Relaxed structures: Ba2TiSnO6

Hydrostatic pressure was applied to Ba2TiSnO6. The atoms and the lattice relaxed at each pressure.

Ba2TiSnO6 (Fm-3m), at 3 GPa, relaxed in LDA (GPAW):
{"group": "Fm-3m", "cell": {"a": 7.982}, "sites": [["Ba", "8c", 0.25, 0.25, 0.25], ["O", "24e", 0, 0, 0.2558], ["Sn", "4a", 0, 0, 0], ["Ti", "4b", 0, 0, 0.5]]}

Ba2TiSnO6 (Fm-3m), at 3 GPa, relaxed in r2SCAN+rVV10 (VASP):
{"group": "Fm-3m", "cell": {"a": 8.061}, "sites": [["Ba", "8c", 0.25, 0.25, 0.25], ["O", "24e", 0, 0, 0.2443], ["Sn", "4b", 0, 0, 0.5], ["Ti", "4a", 0, 0, 0]]}

Ba2TiSnO6 (Fm-3m), at 6 GPa, relaxed in LDA (GPAW):
{"group": "Fm-3m", "cell": {"a": 7.942}, "sites": [["Ba", "8c", 0.25, 0.25, 0.25], ["O", "24e", 0, 0, 0.2558], ["Sn", "4a", 0, 0, 0], ["Ti", "4b", 0, 0, 0.5]]}

Ba2TiSnO6 (Fm-3m), at 6 GPa, relaxed in r2SCAN+rVV10 (VASP):
{"group": "Fm-3m", "cell": {"a": 8.021}, "sites": [["Ba", "8c", 0.25, 0.25, 0.25], ["O", "24e", 0, 0, 0.2557], ["Sn", "4a", 0, 0, 0], ["Ti", "4b", 0, 0, 0.5]]}

Ba2TiSnO6 (Fm-3m), at 9 GPa, relaxed in r2SCAN (VASP):
{"group": "Fm-3m", "cell": {"a": 8.004}, "sites": [["Ba", "8c", 0.25, 0.25, 0.25], ["O", "24e", 0, 0, 0.2558], ["Sn", "4a", 0, 0, 0], ["Ti", "4b", 0, 0, 0.5]]}

Ba2TiSnO6 (Fm-3m), at 9 GPa, relaxed in PBEsol (VASP):
{"group": "Fm-3m", "cell": {"a": 7.964}, "sites": [["Ba", "8c", 0.25, 0.25, 0.25], ["O", "24e", 0, 0, 0.2564], ["Sn", "4a", 0, 0, 0], ["Ti", "4b", 0, 0, 0.5]]}

Ba2TiSnO6 (Fm-3m), at 9 GPa, relaxed in LDA (GPAW):
{"group": "Fm-3m", "cell": {"a": 7.905}, "sites": [["Ba", "8c", 0.25, 0.25, 0.25], ["O", "24e", 0, 0, 0.2558], ["Sn", "4a", 0, 0, 0], ["Ti", "4b", 0, 0, 0.5]]}

Ba2TiSnO6 (Fm-3m), at 9 GPa, relaxed in r2SCAN+rVV10 (VASP):
{"group": "Fm-3m", "cell": {"a": 7.983}, "sites": [["Ba", "8c", 0.25, 0.25, 0.25], ["O", "24e", 0, 0, 0.2442], ["Sn", "4b", 0, 0, 0.5], ["Ti", "4a", 0, 0, 0]]}
